Relaxed structures: CuIn4

Films of CuIn4 with (110) faces were cut to different thicknesses. Each has the bulk's composition, and bare surfaces. The in-plane lattice was held at the bulk's, and all atoms relaxed.

CuIn4 (Ccce), relaxed in PBEsol (VASP):
{"group": "Ccce", "origin": 2, "cell": {"a": 6.144, "b": 11.911, "c": 6.181}, "sites": [["Cu", "4b", 0, 0.25, 0.75], ["In", "16i", 0.1865, 0.1214, 0.0625]]}

The (110) surface of CuIn4 (Ccce), 5.5 Å film, relaxed in PBEsol (VASP):
10
Lattice="6.7002 0 0 0 6.1814 0 0 0 17.8294" pbc="T T F"
In 2.652 1.503 7.312
In 6.354 0.481 7.418
In 3.785 4.693 7.365
In 0.579 3.732 7.795
Cu 4.962 2.593 8.44
Cu 4.169 0.497 9.39
In 1.852 5.54 10.035
In 2.777 2.609 10.412
In 6.479 1.588 10.517
In 5.346 4.579 10.465

The (110) surface of CuIn4 (Ccce), 8.2 Å film, relaxed in PBEsol (VASP):
15
Lattice="6.7002 0 0 0 6.1814 0 0 0 20.5709" pbc="T T F"
In 0.765 4.316 7.041
In 0.573 1.092 7.549
In 3.656 1.091 7.667
Cu 5.469 2.931 7.862
In 3.318 4.299 8.318
In 5.95 5.017 9.572
In 2.011 2.014 10.194
Cu 3.826 0.101 10.286
In 5.641 2.014 10.377
In 1.702 5.017 10.999
In 4.334 4.299 12.254
Cu 2.183 2.931 12.709
In 3.996 1.091 12.905
In 0.379 1.092 13.022
In 0.187 4.316 13.531

The (110) surface of CuIn4 (Ccce), 11.0 Å film, relaxed in PBEsol (VASP):
20
Lattice="6.7002 0 0 0 6.1814 0 0 0 23.3123" pbc="T T F"
In 0.749 4.349 6.741
In 0.585 1.15 7.437
In 3.589 1.135 7.807
Cu 5.433 2.989 7.764
In 3.167 4.27 8.469
In 6.02 5.077 9.345
In 5.702 1.967 10.274
Cu 3.814 0.021 10.355
In 2.046 2.015 10.435
In 1.568 5.021 11.266
In 4.605 4.252 12.047
In 4.127 1.076 12.878
In 0.471 1.124 13.038
Cu 2.359 3.07 12.958
In 0.153 4.195 13.967
In 3.006 5.002 14.844
Cu 0.74 0.101 15.549
In 2.584 1.956 15.506
In 5.588 1.94 15.876
In 5.424 4.923 16.572
